Relaxed structures: WAsBr

Biaxial strain was applied to a sheet of WAsBr in its plane. Positive strain is tensile. Only the atoms relaxed in the strained cells.

A sheet of WAsBr, relaxed in PBEsol (GPAW):
6
Lattice="3.0969 0 0 0 6.0167 0 0 0 16.9078" pbc="T T F"
Br 0 5.255 6.461
As 1.548 2.132 6.945
W 1.548 5.949 8.38
W 0 3.594 8.482
As 0 1.394 9.916
Br 1.548 4.288 10.401

A sheet of WAsBr, -1% biaxial strain in its plane, relaxed in PBEsol (GPAW):
6
Lattice="3.0656 0 0 0 5.9574 0 0 0 16.9078" pbc="T T F"
Br 0 5.193 6.449
As 1.533 2.109 6.915
W 1.533 5.9 8.379
W 0 3.549 8.483
As 0 1.383 9.946
Br 1.533 4.256 10.412

A sheet of WAsBr, -0.5% biaxial strain in its plane, relaxed in PBEsol (GPAW):
6
Lattice="3.0811 0 0 0 5.9875 0 0 0 16.9078" pbc="T T F"
Br 0 5.225 6.455
As 1.541 2.121 6.929
W 1.541 5.925 8.379
W 0 3.572 8.483
As 0 1.388 9.932
Br 1.541 4.272 10.407

A sheet of WAsBr, +0.5% biaxial strain in its plane, relaxed in PBEsol (GPAW):
6
Lattice="3.1121 0 0 0 6.0477 0 0 0 16.9078" pbc="T T F"
Br 0 5.288 6.466
As 1.556 2.145 6.96
W 1.556 5.976 8.38
W 0 3.616 8.482
As 0 1.399 9.901
Br 1.556 4.304 10.395

A sheet of WAsBr, +1% biaxial strain in its plane, relaxed in PBEsol (GPAW):
6
Lattice="3.1275 0 0 0 6.0778 0 0 0 16.9078" pbc="T T F"
Br 0 5.32 6.471
As 1.564 2.158 6.976
W 1.564 6.001 8.38
W 0 3.639 8.481
As 0 1.404 9.885
Br 1.564 4.32 10.39
